Trigonal Y4PdNi2Zn from first principles

This crystal was derived from Y4PdCu2Zn (R-3m) by replacing Cu by Ni.

How was it computed?
r2SCAN: meta-GGA DFT, gave the structure
HISS+SOC: hybrid DFT, relaxed for itself
PBEsol: plane-wave DFT, relaxed for itself

Computing times, on virtual CPUs of a shared AMD EPYC server
Method | k-points | One run
r2SCAN | 9×9×9 | 95 s on 1 CPU
PBEsol | 9×9×9 | 56 s on 1 CPU
r2SCAN+rVV10 | 9×9×9 | 63 s on 1 CPU
HISS+SOC | 7×7×7 | 3.2 min on 16 CPUs
PBEsol+DMFT (w2dynamics) | 8×8×8 | not given
One run is the wall time to compute the 8-atom cell from scratch, at fixed geometry with those k-points, plus any analysis of its bands, orbitals and charges, which differs between methods. DMFT's k-points and times are for primitive cells, which can have fewer atoms, and one run covers its bands and all the iterations of its loop.

The properties listed below are for a state with no moment on Ni. HISS+SOC tends to make a metal's bands too wide and its moments too large, so a GGA is often nearer to measurement. HISS is a doubly range-separated hybrid on PBE, with exact exchange only at middle range. The density of states is a broadened average over interpolated bands, and can be 20% or more from the value at the Fermi level itself.

Where are the atoms?
The crystal is trigonal (R-3m). Its primitive cell in JSON:
{"lattice_angstrom": [[-4.8818, 0.0, 0.0], [2.4409, -4.2278, 0.0], [2.4409, 1.4093, 7.9783]], "species": ["Ni", "Ni", "Zn", "Y", "Y", "Y", "Y", "Pd"], "fractional": [[0.4923, 0.2462, 0.7385], [0.5077, 0.7538, 0.2615], [0.0, 0.5, 0.5], [0.2478, 0.1239, 0.3717], [0.7522, 0.8761, 0.6283], [0.7481, 0.374, 0.1221], [0.2519, 0.626, 0.8779], [0.0, 0.0, 0.0]]}

What does the calculation predict?
Formation energy (eV/atom): r2SCAN gives −0.475, PBEsol gives −0.465
Volume per atom (Å³): r2SCAN gives 20.58, HISS+SOC gives 20.82, PBEsol gives 19.94
Bulk modulus (GPa): r2SCAN gives 84, PBEsol gives 88
Density of states at E_F (states/eV per atom): r2SCAN gives 0.69, HISS+SOC gives 0.58, PBEsol gives 0.73
Shear modulus (GPa): r2SCAN gives 32, PBEsol gives 33

It has no band gap in r2SCAN, and the states at the Fermi level are mainly Y d and Ni d. It has none in HISS+SOC either. Dynamical mean-field theory (PBEsol+DMFT in w2dynamics; U = 8.5 eV and J = 0.93 eV on Ni d; U = 5.1 eV and J = 0.7 eV on Pd d) describes the paramagnet at 600 K. Such results depend on U and J. The paramagnet is a Fermi liquid. It has a mass enhancement of 1.1 and no large unscreened d moment.

What is known of its stability?
At 0 K, PBEsol finds no imaginary vibration at the zone centre.